Relaxed structures: LaNiC2

In LaNiC2, one C atom in 16 was replaced by B or Si. All runs used one cell of 32 atoms, in which the atoms and the lattice relaxed.

LaNiC2 (Amm2), relaxed in PBE:
{"group": "Amm2", "cell": {"a": 4.004, "b": 4.566, "c": 6.131}, "sites": [["C", "4e", 0.5, 0.1491, 0.3012], ["La", "2a", 0, 0, 0.0001], ["Ni", "2b", 0.5, 0, 0.6126]]}

LaNiC2 (Amm2), relaxed in r2SCAN+SOC:
{"group": "Amm2", "cell": {"a": 4.012, "b": 4.535, "c": 6.115}, "sites": [["C", "4e", 0.5, 0.1495, 0.3016], ["La", "2a", 0, 0, 0.0003], ["Ni", "2b", 0.5, 0, 0.6114]]}

B substituting for C in LaNiC2 (Amm2), 1 in 16, relaxed in PBE:
32
Lattice="-7.9604 0 0 3.9802 -4.6051 6.1497 -3.9802 4.5984 6.1447" pbc="T T T"
C -1.99 -0.684 1.838
C -1.99 0.679 1.843
C -5.97 -0.765 1.868
B -5.97 0.694 1.873
La -3.995 -2.283 3.062
La 0.014 -2.283 3.062
Ni -1.99 0.005 3.743
Ni -5.97 -0.011 3.794
C -1.99 -2.96 4.941
C 1.99 -2.995 4.939
C -5.97 -1.636 4.948
C -1.99 -1.595 4.9
C -5.97 1.616 4.921
C -1.99 1.609 4.91
C -9.951 2.977 4.929
C -5.97 2.977 4.928
La -3.983 -0.006 6.13
La 0.002 -0.006 6.13
La -11.919 4.585 6.154
La -7.982 4.585 6.154
Ni -1.99 -2.26 6.826
Ni -1.99 2.249 6.819
Ni -5.97 2.29 6.84
Ni 1.99 -2.312 6.851
C -5.97 -0.684 7.995
C -1.99 -0.683 8.002
C -5.97 0.677 8.001
C -1.99 0.672 8.006
La -3.99 -2.277 9.224
La 0.01 -2.277 9.224
Ni -5.97 0.008 9.917
Ni -1.99 -0.005 9.923

Si substituting for C in LaNiC2 (Amm2), 1 in 16, relaxed in PBE:
32
Lattice="-7.9475 0 0 3.9738 -4.5381 6.2246 -3.9738 4.7567 6.3872" pbc="T T T"
C -5.961 -1.088 1.521
C -1.987 -0.62 1.885
C -1.987 0.729 1.897
Si -5.961 0.542 2.191
La -4.067 -2.141 3.026
La 0.094 -2.141 3.026
Ni -1.987 0.057 3.811
Ni -5.961 0.21 4.373
C -1.987 -2.882 5.017
C 1.987 -2.905 5.009
C -1.987 -1.534 4.967
C -1.987 1.659 4.951
C -9.934 3.044 5.027
C -5.961 -1.554 5.068
C -5.961 1.879 5.233
C -5.961 3.222 5.18
La -3.938 0.077 6.306
La -0.036 0.077 6.306
Ni -1.987 2.204 6.831
Ni 1.987 -2.21 6.997
Ni -1.987 -2.147 6.959
Ni -5.961 2.502 7.138
C -1.987 -0.595 8.233
C -5.961 -0.518 8.17
C -5.961 0.838 8.226
C -1.987 0.756 8.196
La -4.019 -2.07 9.461
La 0.045 -2.07 9.461
Ni -5.961 0.21 10.153
Ni -1.987 0.23 10.15
La -7.916 0.206 12.546
La -4.006 0.206 12.546
